Trigonal Sr2AsPS6 from first principles

Sr2AsPS6 was modelled from CaPS3 (R-3) by replacing 50% of the P by As in an ordered pattern, then replacing Ca by Sr.

Method
rVV10: plane-wave DFT (our DFT code), gave the structure
HSE06+D3(BJ): hybrid DFT (our DFT code), relaxed for itself
MACE-MPA-0+D3(BJ): machine-learned potential, relaxed for itself

Computing times, on virtual CPUs of a shared AMD EPYC server
Method | k-points | One run
rVV10 (our DFT code) | 4×4×4 | 22 s on 1 CPU
r2SCAN+D3(BJ) (VASP) | 4×4×4 | not given
mBEEF (VASP) | 4×4×4 | not given
DD-PBE0 (our DFT code) | 3×3×3 | 59 s on 1 CPU
HSE06+D3(BJ) (our DFT code) | 3×3×3 | 58 s on 1 CPU
RPA@r2SCAN (VASP) | n/a | not given
MACE-MPA-0+D3(BJ) | n/a | under 1 s on 1 CPU
One run is the wall time to compute the 10-atom cell from scratch, at fixed geometry with those k-points, plus any analysis of its bands, orbitals and charges, which differs between methods. One run of DD-PBE0 (our DFT code) leaves out the run for its permittivity. Semilocal runs correct the energies, forces and stresses of HSE06+D3(BJ) (our DFT code) for a coarse k-mesh, and a single run's time leaves them out. The RPA's time for a cell covers about twenty starts of its program, on the primitive cell and several k-meshes, which count as one run.

The formation energy's elemental references include orthorhombic P and the S8 molecule. HSE06+D3(BJ) (our DFT code): In tests on layered crystals, this functional made a layer's own lattice about 1% too small, and put the layers about 3% too close. The HSE06+D3(BJ) k-mesh is coarse, which can put its gap about 0.05 eV off. The geometry comes from the rVV10 functional, which tends to make lattice constants too large, by up to about 3%.

Structure
data_Sr2AsPS6
_symmetry_space_group_name_H-M 'R3'
_symmetry_Int_Tables_number 146
_cell_length_a 6.766
_cell_length_b 6.766
_cell_length_c 19.524
_cell_angle_alpha 90
_cell_angle_beta 90
_cell_angle_gamma 120
loop_
_atom_site_label
_atom_site_fract_x
_atom_site_fract_y
_atom_site_fract_z
As1 0 0 0.4413
P1 0 0 0.5615
S1 0.0043 0.43 0.2539
S2 0.2386 0.3161 0.0786
Sr1 0 0 0.2072
Sr2 0 0 0.7924

Properties
Property | rVV10 | HSE06+D3(BJ) | MACE-MPA-0+D3(BJ)
Band gap (eV) | 2.02 | 3.50 | n/a
Formation energy (eV/atom) | −1.080 | −1.212 | −1.052
Volume per atom (Å³) | 25.80 | 24.28 | 24.91
Bulk modulus (GPa) | 26 | 28 | 29

In rVV10 the gap is indirect; the valence edge is mainly S p; the conduction edge is mainly S p and As s.

Stability
At 0 K, rVV10 finds no imaginary vibration at the zone centre, though MACE-MPA-0+D3(BJ) finds a vibration that is very soft or unstable. The RPA's numerical error is about 5 meV per atom in a crystal with a clear gap and 15 in one without, or at times three times that, so it doesn't resolve smaller differences. In RPA@r2SCAN (VASP), at the rVV10 geometry and so with some strain energy, this crystal's formation energy from the elements is −1.194 eV/atom.